Relaxed structures: TiSi2O6

In TiSi2O6, every Si atom was replaced by C or Ge. Each began in the structure of TiSi2O6, and the atoms and the lattice relaxed within its symmetry.

TiGe2O6 (C2), held on the lattice of TiSi2O6, relaxed in PBEsol (VASP):
{"group": "C2", "cell": {"a": 9.403, "b": 4.966, "c": 5.688, "beta": 91.38}, "sites": [["Ge", "4c", 0.2323, 0.2235, 0.3355], ["O", "4c", 0.0699, 0.3456, 0.2288], ["O", "4c", 0.1384, 0.7704, 0.8765], ["O", "4c", 0.2152, 0.8782, 0.3976], ["Ti", "2a", 0, 0.5645, 0]]}
